Relaxed structures: SiC

Biaxial strain was applied to SiC in the (0001) plane. Positive strain is tensile. The atoms and the rest of the lattice relaxed, so that the only stress is the imposed one.

SiC (R3m), relaxed in revTPSS (VASP):
{"group": "R3m", "cell": {"a": 3.078, "c": 37.771}, "sites": [["C", "3a", 0, 0, 0.0001], ["C", "3a", 0, 0, 0.1334], ["C", "3a", 0, 0, 0.3999], ["C", "3a", 0, 0, 0.5999], ["C", "3a", 0, 0, 0.8667], ["Si", "3a", 0, 0, 0.05], ["Si", "3a", 0, 0, 0.1834], ["Si", "3a", 0, 0, 0.45], ["Si", "3a", 0, 0, 0.65], ["Si", "3a", 0, 0, 0.9167]]}

SiC (R3m), -1.2% biaxial strain in the (0001) plane, relaxed in PBEsol (VASP):
{"group": "R3m", "cell": {"a": 3.043, "c": 37.892}, "sites": [["C", "3a", 0, 0, 0.1332], ["C", "3a", 0, 0, 0.4], ["C", "3a", 0, 0, 0.6], ["C", "3a", 0, 0, 0.8665], ["C", "3a", 0, 0, 0.9998], ["Si", "3a", 0, 0, 0.0835], ["Si", "3a", 0, 0, 0.3501], ["Si", "3a", 0, 0, 0.5501], ["Si", "3a", 0, 0, 0.8167], ["Si", "3a", 0, 0, 0.9501]]}

SiC (R3m), -1.2% biaxial strain in the (0001) plane, relaxed in revTPSS (VASP):
{"group": "R3m", "cell": {"a": 3.041, "c": 37.868}, "sites": [["C", "3a", 0, 0, 0.0002], ["C", "3a", 0, 0, 0.1335], ["C", "3a", 0, 0, 0.4], ["C", "3a", 0, 0, 0.6], ["C", "3a", 0, 0, 0.8668], ["Si", "3a", 0, 0, 0.0499], ["Si", "3a", 0, 0, 0.1833], ["Si", "3a", 0, 0, 0.4499], ["Si", "3a", 0, 0, 0.6499], ["Si", "3a", 0, 0, 0.9165]]}

SiC (R3m), +1.2% biaxial strain in the (0001) plane, relaxed in PBEsol (VASP):
{"group": "R3m", "cell": {"a": 3.117, "c": 37.701}, "sites": [["C", "3a", 0, 0, 0], ["C", "3a", 0, 0, 0.1334], ["C", "3a", 0, 0, 0.4002], ["C", "3a", 0, 0, 0.6002], ["C", "3a", 0, 0, 0.8667], ["Si", "3a", 0, 0, 0.0832], ["Si", "3a", 0, 0, 0.3499], ["Si", "3a", 0, 0, 0.5499], ["Si", "3a", 0, 0, 0.8165], ["Si", "3a", 0, 0, 0.9499]]}

SiC (R3m), +1.2% biaxial strain in the (0001) plane, relaxed in revTPSS (VASP):
{"group": "R3m", "cell": {"a": 3.115, "c": 37.68}, "sites": [["C", "3a", 0, 0, 0.1333], ["C", "3a", 0, 0, 0.3998], ["C", "3a", 0, 0, 0.5998], ["C", "3a", 0, 0, 0.8666], ["C", "3a", 0, 0, 0], ["Si", "3a", 0, 0, 0.0501], ["Si", "3a", 0, 0, 0.1835], ["Si", "3a", 0, 0, 0.4501], ["Si", "3a", 0, 0, 0.6501], ["Si", "3a", 0, 0, 0.9168]]}

SiC (R3m), +2.4% biaxial strain in the (0001) plane, relaxed in PBEsol (VASP):
{"group": "R3m", "cell": {"a": 3.154, "c": 37.614}, "sites": [["C", "3a", 0, 0, 0.0001], ["C", "3a", 0, 0, 0.1335], ["C", "3a", 0, 0, 0.4003], ["C", "3a", 0, 0, 0.6003], ["C", "3a", 0, 0, 0.8668], ["Si", "3a", 0, 0, 0.0832], ["Si", "3a", 0, 0, 0.3498], ["Si", "3a", 0, 0, 0.5498], ["Si", "3a", 0, 0, 0.8164], ["Si", "3a", 0, 0, 0.9498]]}

SiC (R3m), +2.4% biaxial strain in the (0001) plane, relaxed in revTPSS (VASP):
{"group": "R3m", "cell": {"a": 3.152, "c": 37.593}, "sites": [["C", "3a", 0, 0, 0.0001], ["C", "3a", 0, 0, 0.1335], ["C", "3a", 0, 0, 0.4003], ["C", "3a", 0, 0, 0.6003], ["C", "3a", 0, 0, 0.8668], ["Si", "3a", 0, 0, 0.0832], ["Si", "3a", 0, 0, 0.3498], ["Si", "3a", 0, 0, 0.5498], ["Si", "3a", 0, 0, 0.8164], ["Si", "3a", 0, 0, 0.9498]]}

SiC (R3m), +2.4% biaxial strain in the (0001) plane, other dimensions held, relaxed in PBEsol (VASP):
{"group": "R3m", "cell": {"a": 3.154, "c": 37.794}, "sites": [["C", "3a", 0, 0, 0.0001], ["C", "3a", 0, 0, 0.1335], ["C", "3a", 0, 0, 0.4003], ["C", "3a", 0, 0, 0.6003], ["C", "3a", 0, 0, 0.8667], ["Si", "3a", 0, 0, 0.0832], ["Si", "3a", 0, 0, 0.3499], ["Si", "3a", 0, 0, 0.5498], ["Si", "3a", 0, 0, 0.8164], ["Si", "3a", 0, 0, 0.9498]]}

SiC (R3m), +2.4% biaxial strain in the (0001) plane, other dimensions held, relaxed in revTPSS (VASP):
{"group": "R3m", "cell": {"a": 3.152, "c": 37.771}, "sites": [["C", "3a", 0, 0, 0.0001], ["C", "3a", 0, 0, 0.1335], ["C", "3a", 0, 0, 0.4003], ["C", "3a", 0, 0, 0.6003], ["C", "3a", 0, 0, 0.8667], ["Si", "3a", 0, 0, 0.0832], ["Si", "3a", 0, 0, 0.3499], ["Si", "3a", 0, 0, 0.5498], ["Si", "3a", 0, 0, 0.8164], ["Si", "3a", 0, 0, 0.9498]]}
